Crystal record: PtZn3 (P-6m2)

This crystal was modelled from PtAu3 (P-6m2) by replacing Au by Zn.

How was it computed?
The geometry is from r2SCAN (our DFT code, 500 eV cutoff) under symmetry constraints. Values from PBEsol (our DFT code) follow a separate relaxation.

Computing times, on virtual CPUs of a shared AMD EPYC server
Method | k-points | One run
r2SCAN (our DFT code) | 17×17×4 | 57 s on 1 CPU
PBEsol (our DFT code) | 17×17×4 | 26 s on 1 CPU
rSCAN (Quantum ESPRESSO) | 17×17×4 | not given
HSE06 (our DFT code) | 14×14×3 | 30 s on 4 CPUs
One run is the wall time to compute the 4-atom cell from scratch, at fixed geometry with those k-points, plus any analysis of its bands, orbitals and charges, which differs between methods.

The plasma energy is the unscreened one, from the bands' slopes on the Fermi surface, which was sampled on a fine grid of its own, and not on the k-mesh. It is not the plasmon's energy, which is shifted by transitions between bands. Among metals that have been measured, Drude fits to optical data mostly come within 10% of such values for simple and noble metals. They are up to about 40% lower for transition metals and their compounds, and lower still for strongly correlated ones. The mean over directions is a root mean square. Spin-orbit coupling can matter with Pt: in tests on metals with 5d elements, it lowered the plasma energy by 5% typically and 17% at most. The resistivity is only the part that phonons cause in a perfect, ordered crystal, by the Boltzmann equation with harmonic phonons and no thermal expansion. In tests, half of 74 compounds measured 1.1 to 2 times r2SCAN's value, or 1.2 to 2.1 times PBEsol's, in part from their defects. A quarter measured more, carbides often several times as much, and a few about a third less than was computed. Spin-orbit coupling is left out, and can matter with Pt: in tests with Ta, W, Re, Ir and Pt, leaving it out put the resistivity 4 to 36% low. The mean over directions is the inverse of the mean conductivity, and is near a polycrystal's value.

Where are the atoms?
The crystal is hexagonal (P-6m2). Its primitive cell in extended XYZ format, in Å:
4
Lattice="2.8245 0 0 -1.4122 2.4461 0 0 0 8.3863" pbc="T T T"
Pt 0 0 0
Zn 0 0 4.193
Zn 0 1.631 2.078
Zn 0 1.631 6.308

What is known of its stability?
At 0 K, r2SCAN finds no imaginary vibration in a supercell of 200 atoms.

What does the calculation predict?
Method | Formation energy (eV/atom) | Volume per atom (Å³) | Resistivity from phonons at 300 K (mean over directions), in μΩ cm | Drude plasma energy (mean over directions), in eV
r2SCAN | −0.219 | 14.48 | 9.11 | 7.09
PBEsol | −0.201 | 14.26 | 9.19 | 7.00

It has no band gap in r2SCAN. It has none in HSE06 either.